Relaxed structures: Li2MnF6

The crystal structure of Li2MnF6 was changed from P-3m1 to P-3, P-31m or P42/mnm. The composition was held, and the atoms and the lattice relaxed within each structure's symmetry.

Li2MnF6 (P-31c), spin-polarized, relaxed in PBEsol (Quantum ESPRESSO):
{"group": "P-31c", "cell": {"a": 4.93, "c": 8.872}, "sites": [["F", "12i", 0.0283, 0.364, 0.6349], ["Li", "2b", 0, 0, 0], ["Li", "2c", "1/3", "2/3", 0.25], ["Mn", "2d", "1/3", "2/3", 0.75]]}

Li2MnF6 (P-31m), spin-polarized, relaxed in PBEsol (Quantum ESPRESSO):
{"group": "P-31m", "cell": {"a": 4.831, "c": 4.339}, "sites": [["F", "6k", 0, 0.3077, 0.7594], ["Li", "2d", "1/3", "2/3", 0.5], ["Mn", "1a", 0, 0, 0]]}

Li2MnF6 (P42/mnm), spin-polarized, relaxed in PBEsol (Quantum ESPRESSO):
{"group": "P4_2/mnm", "cell": {"a": 4.578, "c": 8.794}, "sites": [["F", "4f", 0.2196, 0.7804, 0.5], ["F", "8j", 0.1901, 0.8099, 0.1512], ["Li", "4e", 0, 0, 0.337], ["Mn", "2a", 0, 0, 0]]}
